Relaxed structures: GeSi5N8

One point defect at a time was put into GeSi5N8: N vacancy (next to 3 Si); Si vacancy (site 1 of 2); N interstitial. The perfect cell has 28 atoms. Its lattice was held, and the atoms relaxed.

GeSi5N8 (I-4), relaxed in HSE06 (VASP):
{"group": "I-4", "cell": {"a": 6.475, "c": 6.518}, "sites": [["Ge", "2a", 0, 0, 0], ["N", "8g", 0.033, 0.7199, 0.4041], ["N", "8g", 0.0341, 0.7726, 0.8381], ["Si", "2c", 0, 0.5, 0.25], ["Si", "8g", 0.1209, 0.2504, 0.6233]]}

GeSi5N8 (I-4), relaxed in TM (VASP):
{"group": "I-4", "cell": {"a": 6.491, "c": 6.537}, "sites": [["Ge", "2a", 0, 0, 0], ["N", "8g", 0.0322, 0.7207, 0.4032], ["N", "8g", 0.0333, 0.7712, 0.8385], ["Si", "2c", 0, 0.5, 0.25], ["Si", "8g", 0.1209, 0.2502, 0.6231]]}

A neutral N vacancy (next to 3 Si) in GeSi5N8 (I-4), 28-atom cell, spin-polarized, relaxed in HSE06 (VASP):
27
Lattice="-6.4746 0 0 0 -6.4746 0 0 0 6.5184" pbc="T T T"
N -5.045 -3.447 0.619
N -1.422 -3.002 0.62
Si -4.028 -4.857 0.796
Si -2.476 -1.615 0.842
N -5.002 -6.244 1.05
N -1.471 -0.23 1.056
Si -6.469 -3.2 1.615
N -3.087 -4.751 2.253
N -3.493 -1.707 2.257
Si -1.642 -5.691 2.445
N -0.29 -4.601 2.585
N -6.241 -1.799 2.642
Si -4.9 -0.651 2.551
Ge -3.259 -3.224 3.268
N -1.758 -0.203 3.889
Si -5.739 -4.95 3.955
Si -0.764 -1.622 4.049
N -4.721 -3.553 4.302
N -1.767 -3.006 4.314
Si -3.17 -0.043 4.925
N -0.203 -5.02 5.436
N -6.186 -1.443 5.412
Si -1.594 -4.016 5.706
Si -4.844 -2.496 5.692
N -2.985 -5.061 5.921
N -3.436 -1.47 5.917
Ge -6.466 -0.004 6.515

A neutral N interstitial in GeSi5N8 (I-4), 28-atom cell, spin-polarized, relaxed in HSE06 (VASP):
29
Lattice="-6.4746 0 0 0 -6.4746 0 0 0 6.5184" pbc="T T T"
Ge -0.001 -6.418 0.102
N -4.969 -3.369 0.579
N -1.355 -3.013 0.642
Si -3.981 -4.802 0.798
Si -2.472 -1.705 0.77
N -4.897 -6.247 1.037
N -1.566 -0.332 0.954
Si -6.337 -3.048 1.586
N -0.395 -5.109 1.992
N -3.029 -4.713 2.228
N -3.419 -1.759 2.221
Si -1.807 -5.922 2.383
Si -4.776 -0.707 2.487
N -6.213 -1.65 2.63
N -6.174 -4.3 2.752
Ge -3.14 -3.221 3.282
N -4.567 -6.227 3.939
N -1.799 -0.226 3.915
Si -0.706 -1.579 4.09
Si -5.484 -4.785 4.234
N -1.636 -3.025 4.295
N -4.553 -3.384 4.396
Si -3.164 -6.455 4.952
N -0.142 -4.992 5.489
N -6.21 -1.405 5.494
Si -1.524 -4.004 5.729
Si -4.809 -2.362 5.706
N -2.948 -5.011 5.912
N -3.403 -1.416 5.879

A neutral N interstitial in GeSi5N8 (I-4), 28-atom cell, spin-polarized, relaxed in r2SCAN (VASP):
29
Lattice="-6.4893 0 0 0 -6.4893 0 0 0 6.532" pbc="T T T"
Ge -0.003 -6.422 0.112
N -4.983 -3.378 0.58
N -1.356 -3.024 0.644
Si -3.986 -4.809 0.798
Si -2.479 -1.715 0.77
N -4.896 -6.261 1.041
N -1.578 -0.339 0.959
Si -6.35 -3.048 1.592
N -0.384 -5.148 1.99
N -3.029 -4.723 2.23
N -3.431 -1.766 2.223
Si -1.809 -5.937 2.388
Si -4.786 -0.709 2.494
N -6.226 -1.653 2.64
N -6.196 -4.306 2.753
Ge -3.147 -3.227 3.292
N -4.577 -6.237 3.945
N -1.807 -0.227 3.923
Si -0.708 -1.578 4.102
Si -5.502 -4.794 4.235
N -1.638 -3.027 4.309
N -4.568 -3.392 4.407
Si -3.174 -6.469 4.962
N -0.144 -5.002 5.493
N -6.223 -1.404 5.507
Si -1.526 -4.014 5.74
Si -4.822 -2.366 5.718
N -2.952 -5.022 5.924
N -3.414 -1.419 5.892
